Computed properties of GdInO3 (P-3m1)

GdInO3 was built from Gd2O3 (P-3m1) by making a 2 + 2 superlattice of Gd and In (0001) planes.

Method
We optimised the atoms and lattice with plane-wave PBEsol in VASP, keeping the symmetry. We then ran the hybrid HSE06 (VASP) on the result. For comparison we relaxed it with the machine-learned potential SevenNet-l3i5.

Computing times, on virtual CPUs of a shared Intel Xeon server
Method | k-points | One run
PBEsol (VASP) | 8×8×2 | 6.5 min on 8 CPUs
r2SCAN (VASP) | 8×8×2 | 9.6 min on 16 CPUs
TASK (VASP) | 8×8×2 | 15 min on 6 CPUs
HSE06 (VASP) | 4×4×1 | 6.7 min on 12 CPUs
DSH (VASP) | 4×4×1 | 8.1 min on 12 CPUs
SevenNet-l3i5 | n/a | under 1 s on 1 CPU
One run is the wall time to compute the 10-atom cell from scratch, at fixed geometry with those k-points, plus any analysis of its bands, orbitals and charges, which differs between methods. One run of DSH (VASP) leaves out the run for its permittivity.

A machine-learned potential finds that this structure, once disturbed, distorts and gains at least 66 meV per atom. PBEsol: Without U the 4f levels lie too near the Fermi level. HSE06: An open 4f shell can settle in one of several states. The spins were started parallel, and another order may lie lower.

Structure
data_GdInO3
_symmetry_space_group_name_H-M 'P-3m1'
_symmetry_Int_Tables_number 164
_cell_length_a 3.605
_cell_length_b 3.605
_cell_length_c 11.584
_cell_angle_alpha 90
_cell_angle_beta 90
_cell_angle_gamma 120
loop_
_atom_site_label
_atom_site_fract_x
_atom_site_fract_y
_atom_site_fract_z
O1 0 0 0.2447
O2 0.6667 0.3333 0.0767
O3 0.3333 0.6667 0.4272
In1 0.3333 0.6667 0.1236
Gd1 0.6667 0.3333 0.3681

Gd has 7 O at 2.19 to 2.52 Å; In has 7 O at 2.15 to 2.51 Å.

Properties
Band gap (eV): PBEsol gives 1.31, HSE06 gives 2.81
Formation energy (eV/atom): PBEsol gives −2.523, SevenNet-l3i5 gives −2.401
Spin moment per atom (μB): PBEsol gives 1.40, HSE06 gives 1.40
Volume per atom (Å³): PBEsol gives 13.03, SevenNet-l3i5 gives 13.63
Harmonic-mean electron mass (m_e): PBEsol gives 0.307

In PBEsol the valence edge is mainly O p and Gd f; the conduction edge is mainly In s, O p and O s.

Stability
At 0 K, SevenNet-l3i5 finds it unstable against strain.